Relaxed structures: Y3Au2Ga

In Y3Au2Ga, every Ga atom was replaced by Si, Zn or Ge. Each began in the structure of Y3Au2Ga, and the atoms and the lattice relaxed within its symmetry.

Y3Au2Ga (P4/mmm), relaxed in BLYP (VASP):
{"group": "P4/mmm", "cell": {"a": 3.649, "c": 11.012}, "sites": [["Au", "2h", 0.5, 0.5, 0.1701], ["Ga", "1d", 0.5, 0.5, 0.5], ["Y", "1a", 0, 0, 0], ["Y", "2g", 0, 0, 0.3342]]}

Y3Au2Si (P4/mmm), relaxed in BLYP (VASP):
{"group": "P4/mmm", "cell": {"a": 3.652, "c": 10.836}, "sites": [["Au", "2h", 0.5, 0.5, 0.168], ["Si", "1d", 0.5, 0.5, 0.5], ["Y", "1a", 0, 0, 0], ["Y", "2g", 0, 0, 0.3415]]}

Y3Au2Si (P4/mmm), relaxed in r2SCAN (our DFT code):
{"group": "P4/mmm", "cell": {"a": 3.581, "c": 10.627}, "sites": [["Au", "2h", 0.5, 0.5, 0.1687], ["Si", "1d", 0.5, 0.5, 0.5], ["Y", "1a", 0, 0, 0], ["Y", "2g", 0, 0, 0.3395]]}

Y3Au2Zn (P4/mmm), relaxed in BLYP (VASP):
{"group": "P4/mmm", "cell": {"a": 3.654, "c": 10.936}, "sites": [["Au", "2h", 0.5, 0.5, 0.1722], ["Y", "1a", 0, 0, 0], ["Y", "2g", 0, 0, 0.3352], ["Zn", "1d", 0.5, 0.5, 0.5]]}

Y3Au2Ge (P4/mmm), relaxed in BLYP (VASP):
{"group": "P4/mmm", "cell": {"a": 3.667, "c": 10.909}, "sites": [["Au", "2h", 0.5, 0.5, 0.1668], ["Ge", "1d", 0.5, 0.5, 0.5], ["Y", "1a", 0, 0, 0], ["Y", "2g", 0, 0, 0.3373]]}

Y3Au2Ge (P4/mmm), relaxed in r2SCAN (our DFT code):
{"group": "P4/mmm", "cell": {"a": 3.594, "c": 10.667}, "sites": [["Au", "2h", 0.5, 0.5, 0.167], ["Ge", "1d", 0.5, 0.5, 0.5], ["Y", "1a", 0, 0, 0], ["Y", "2g", 0, 0, 0.337]]}

Y3Au2Si (P4/mmm), held on the lattice of Y3Au2Ga, relaxed in PBEsol (our DFT code):
{"group": "P4/mmm", "cell": {"a": 3.535, "c": 10.691}, "sites": [["Au", "2h", 0.5, 0.5, 0.1682], ["Si", "1d", 0.5, 0.5, 0.5], ["Y", "1a", 0, 0, 0], ["Y", "2g", 0, 0, 0.339]]}

Y3Au2Si (P4/mmm), held on the lattice of Y3Au2Ga, relaxed in BLYP (VASP):
{"group": "P4/mmm", "cell": {"a": 3.649, "c": 11.012}, "sites": [["Au", "2h", 0.5, 0.5, 0.1669], ["Si", "1d", 0.5, 0.5, 0.5], ["Y", "1a", 0, 0, 0], ["Y", "2g", 0, 0, 0.3411]]}

Y3Au2Si (P4/mmm), held on the lattice of Y3Au2Ga, relaxed in r2SCAN (our DFT code):
{"group": "P4/mmm", "cell": {"a": 3.574, "c": 10.795}, "sites": [["Au", "2h", 0.5, 0.5, 0.1673], ["Si", "1d", 0.5, 0.5, 0.5], ["Y", "1a", 0, 0, 0], ["Y", "2g", 0, 0, 0.3391]]}
